Relaxed structures: PdNi3Ge2Si2

A uniaxial stress strained PdNi3Ge2Si2 along [100]. Positive strain is tensile. Indices refer to the conventional cell of the ordered crystal (Pm). The atoms and the rest of the lattice relaxed, so that the only stress is the imposed one.

PdNi3Ge2Si2 (Pm), -1% uniaxial strain along [100], relaxed in PBE (VASP):
{"group": "Pm", "cell": {"a": 5.344, "b": 3.461, "c": 5.919, "beta": 90.5}, "sites": [["Ge", "1b", 0.3055, 0.5, 0.9304], ["Ge", "1b", 0.8356, 0.5, 0.5769], ["Ni", "1a", 0.9986, 0, 0.8218], ["Ni", "1b", 0.4961, 0.5, 0.3022], ["Ni", "1b", 0.9869, 0.5, 0.1942], ["Pd", "1a", 0.5, 0, 0.683], ["Si", "1a", 0.1854, 0, 0.3966], ["Si", "1a", 0.6918, 0, 0.0948]]}

PdNi3Ge2Si2 (Pm), -2% uniaxial strain along [100], relaxed in PBE (VASP):
{"group": "Pm", "cell": {"a": 5.29, "b": 3.48, "c": 5.929, "beta": 90.51}, "sites": [["Ge", "1b", 0.3059, 0.5, 0.9297], ["Ge", "1b", 0.8363, 0.5, 0.5776], ["Ni", "1a", 0.9986, 0, 0.8219], ["Ni", "1b", 0.4954, 0.5, 0.3023], ["Ni", "1b", 0.9866, 0.5, 0.1946], ["Pd", "1a", 0.4999, 0, 0.6832], ["Si", "1a", 0.1858, 0, 0.3947], ["Si", "1a", 0.6915, 0, 0.096]]}

PdNi3Ge2Si2 (Pm), -3% uniaxial strain along [100], relaxed in PBE (VASP):
{"group": "Pm", "cell": {"a": 5.236, "b": 3.503, "c": 5.937, "beta": 90.52}, "sites": [["Ge", "1b", 0.3063, 0.5, 0.9287], ["Ge", "1b", 0.837, 0.5, 0.5785], ["Ni", "1a", 0.9986, 0, 0.8221], ["Ni", "1b", 0.4946, 0.5, 0.3023], ["Ni", "1b", 0.9863, 0.5, 0.1952], ["Pd", "1a", 0.4997, 0, 0.6833], ["Si", "1a", 0.1862, 0, 0.3926], ["Si", "1a", 0.6913, 0, 0.0974]]}

PdNi3Ge2Si2 (Pm), -3% uniaxial strain along [100], other dimensions held, relaxed in PBE (VASP):
{"group": "Pm", "cell": {"a": 5.236, "b": 3.444, "c": 5.909, "beta": 90.48}, "sites": [["Ge", "1b", 0.3073, 0.5, 0.9307], ["Ge", "1b", 0.8382, 0.5, 0.5768], ["Ni", "1a", 0.9993, 0, 0.8224], ["Ni", "1b", 0.4944, 0.5, 0.3037], ["Ni", "1b", 0.9854, 0.5, 0.1934], ["Pd", "1a", 0.5006, 0, 0.6827], ["Si", "1a", 0.1848, 0, 0.3949], ["Si", "1a", 0.69, 0, 0.0955]]}
